Relaxed structures: Ag2SiSeTe2

Biaxial strain was applied to Ag2SiSeTe2 in the (100) plane. Positive strain is tensile. Indices refer to the conventional cell of the ordered crystal (Cmc21). The atoms and the rest of the lattice relaxed, so that the only stress is the imposed one.

Ag2SiSeTe2 (Cmc21), relaxed in r2SCAN (VASP):
{"group": "Cmc2_1", "cell": {"a": 13.137, "b": 7.505, "c": 6.907}, "sites": [["Ag", "8b", 0.1494, 0.1604, 0.0011], ["Se", "4a", 0, 0.3603, 0.1563], ["Si", "4a", 0, 0.355, 0.5121], ["Te", "8b", 0.1578, 0.1961, 0.604]]}

Ag2SiSeTe2 (Cmc21), relaxed in PBEsol (VASP):
{"group": "Cmc2_1", "cell": {"a": 12.955, "b": 7.387, "c": 6.878}, "sites": [["Ag", "8b", 0.1507, 0.1679, 0.0004], ["Se", "4a", 0, 0.3567, 0.1542], ["Si", "4a", 0, 0.3521, 0.5112], ["Te", "8b", 0.1595, 0.1885, 0.6063]]}

Ag2SiSeTe2 (Cmc21), -1.6% biaxial strain in the (100) plane, relaxed in r2SCAN (VASP):
{"group": "Cmc2_1", "cell": {"a": 13.394, "b": 7.385, "c": 6.796}, "sites": [["Ag", "8b", 0.1508, 0.1579, 0.0048], ["Se", "4a", 0, 0.3532, 0.1518], ["Si", "4a", 0, 0.3568, 0.5099], ["Te", "8b", 0.1571, 0.2038, 0.6037]]}

Ag2SiSeTe2 (Cmc21), -1.6% biaxial strain in the (100) plane, relaxed in PBEsol (VASP):
{"group": "Cmc2_1", "cell": {"a": 13.2, "b": 7.269, "c": 6.767}, "sites": [["Ag", "8b", 0.1517, 0.1661, 0.0037], ["Se", "4a", 0, 0.3499, 0.1505], ["Si", "4a", 0, 0.3537, 0.5099], ["Te", "8b", 0.1591, 0.1958, 0.6054]]}

Ag2SiSeTe2 (Cmc21), -0.8% biaxial strain in the (100) plane, relaxed in r2SCAN (VASP):
{"group": "Cmc2_1", "cell": {"a": 13.263, "b": 7.445, "c": 6.852}, "sites": [["Ag", "8b", 0.1502, 0.1596, 0.003], ["Se", "4a", 0, 0.3569, 0.1541], ["Si", "4a", 0, 0.3557, 0.511], ["Te", "8b", 0.1574, 0.1995, 0.6038]]}

Ag2SiSeTe2 (Cmc21), -0.8% biaxial strain in the (100) plane, relaxed in PBEsol (VASP):
{"group": "Cmc2_1", "cell": {"a": 13.077, "b": 7.328, "c": 6.822}, "sites": [["Ag", "8b", 0.1513, 0.1675, 0.0021], ["Se", "4a", 0, 0.3535, 0.1523], ["Si", "4a", 0, 0.3527, 0.5105], ["Te", "8b", 0.1592, 0.1917, 0.6059]]}

Ag2SiSeTe2 (Cmc21), +0.8% biaxial strain in the (100) plane, relaxed in r2SCAN (VASP):
{"group": "Cmc2_1", "cell": {"a": 13.012, "b": 7.565, "c": 6.962}, "sites": [["Ag", "8b", 0.1484, 0.1604, 0.0009], ["Se", "4a", 0, 0.3634, 0.8414], ["Si", "4a", 0, 0.3545, 0.4867], ["Te", "8b", 0.1583, 0.1933, 0.3957]]}

Ag2SiSeTe2 (Cmc21), +0.8% biaxial strain in the (100) plane, relaxed in PBEsol (VASP):
{"group": "Cmc2_1", "cell": {"a": 12.836, "b": 7.446, "c": 6.933}, "sites": [["Ag", "8b", 0.1499, 0.1678, 0.0014], ["Se", "4a", 0, 0.3596, 0.844], ["Si", "4a", 0, 0.3516, 0.488], ["Te", "8b", 0.16, 0.1858, 0.3933]]}

Ag2SiSeTe2 (Cmc21), +1.6% biaxial strain in the (100) plane, relaxed in r2SCAN (VASP):
{"group": "Cmc2_1", "cell": {"a": 12.89, "b": 7.625, "c": 7.017}, "sites": [["Ag", "8b", 0.1473, 0.1597, 0.0028], ["Se", "4a", 0, 0.3661, 0.8392], ["Si", "4a", 0, 0.3543, 0.4855], ["Te", "8b", 0.1589, 0.1912, 0.3955]]}

Ag2SiSeTe2 (Cmc21), +1.6% biaxial strain in the (100) plane, relaxed in PBEsol (VASP):
{"group": "Cmc2_1", "cell": {"a": 12.717, "b": 7.505, "c": 6.988}, "sites": [["Ag", "8b", 0.1489, 0.1671, 0.0032], ["Se", "4a", 0, 0.3624, 0.842], ["Si", "4a", 0, 0.3514, 0.487], ["Te", "8b", 0.1605, 0.1837, 0.393]]}

Ag2SiSeTe2 (Cmc21), +1.6% biaxial strain in the (100) plane, other dimensions held, relaxed in r2SCAN (VASP):
{"group": "Cmc2_1", "cell": {"a": 13.136, "b": 7.625, "c": 7.017}, "sites": [["Ag", "8b", 0.15, 0.1609, 0.001], ["Se", "4a", 0, 0.3639, 0.8414], ["Si", "4a", 0, 0.3549, 0.4864], ["Te", "8b", 0.1572, 0.1934, 0.3958]]}

Ag2SiSeTe2 (Cmc21), +1.6% biaxial strain in the (100) plane, other dimensions held, relaxed in PBEsol (VASP):
{"group": "Cmc2_1", "cell": {"a": 12.955, "b": 7.505, "c": 6.988}, "sites": [["Ag", "8b", 0.1513, 0.1681, 0.0011], ["Se", "4a", 0, 0.3598, 0.8448], ["Si", "4a", 0, 0.352, 0.4881], ["Te", "8b", 0.1589, 0.1859, 0.3931]]}
